Relaxed structures: HfMoSi

In HfMoSi, every Mo atom was replaced by Nb, Ta or Pt. Each began in the structure of HfMoSi, and the atoms and the lattice relaxed within its symmetry.

HfPtSi (Pnma), relaxed in PBE (GPAW):
{"group": "Pnma", "cell": {"a": 6.601, "b": 3.911, "c": 7.586}, "sites": [["Hf", "4c", 0.0259, 0.25, 0.3227], ["Pt", "4c", 0.1454, 0.25, 0.935], ["Si", "4c", 0.2398, 0.75, 0.1228]]}

HfTaSi (Pnma), held on the lattice of HfMoSi, relaxed in PBE (GPAW):
{"group": "Pnma", "cell": {"a": 6.958, "b": 3.504, "c": 8.205}, "sites": [["Hf", "4c", 0.0427, 0.25, 0.334], ["Si", "4c", 0.2465, 0.75, 0.14], ["Ta", "4c", 0.1322, 0.25, 0.9373]]}
